Computed properties of TaNb4As5 (C2/m)

TaNb4As5 was modelled from TaNb4N5 (C2/m; itself made from NbN by substitution) by replacing N by As.

Structure relaxed by r2SCAN in the program VASP. Also run on that structure: BLYP (Quantum ESPRESSO). Relaxed separately: PBEsol (VASP) and the machine-learned potential MACE-MPA-0.

Computing times, on virtual CPUs of a shared Intel Xeon server
Method | k-points | One run
r2SCAN (VASP) | 10×10×10 | not given
PBEsol (VASP) | 10×10×10 | not given
BLYP (Quantum ESPRESSO) | 10×10×10 | 4.6 min on 16 CPUs
rSCAN (VASP) | 10×10×10 | not given
MACE-MPA-0 | n/a | under 1 s on 1 CPU
One run is the wall time to compute the 10-atom cell from scratch, at fixed geometry with those k-points, plus any analysis of its bands, orbitals and charges, which differs between methods.

A machine-learned potential finds that this structure, once disturbed, distorts and gains at least 24 meV per atom. The density of states is a broadened average over interpolated bands, and can be 20% or more from the value at the Fermi level itself.

data_TaNb4As5
_symmetry_space_group_name_H-M 'C2/m'
_symmetry_Int_Tables_number 12
_cell_length_a 11.996
_cell_length_b 3.491
_cell_length_c 9.755
_cell_angle_alpha 90
_cell_angle_beta 115.92
_cell_angle_gamma 90
loop_
_atom_site_label
_atom_site_fract_x
_atom_site_fract_y
_atom_site_fract_z
As1 0.4344 0 0.1551
As2 0.1905 0 0.2747
As3 0 0 0.5
Nb1 0.7636 0 0.1263
Nb2 0.3611 0 0.5581
Ta1 0 0 0

Method | Formation energy (eV/atom) | Volume per atom (Å³) | Bulk modulus (GPa) | Density of states at E_F (states/eV per atom)
r2SCAN | −0.375 | 18.37 | n/a | 0.55
PBEsol | −0.321 | 17.86 | n/a | 0.59
MACE-MPA-0 | −0.326 | 18.24 | 134 | n/a
BLYP | n/a | n/a | n/a | 0.62

It has no band gap in r2SCAN.

At 0 K, MACE-MPA-0 finds it unstable, with imaginary vibration at the zone centre (down to 26i cm⁻¹).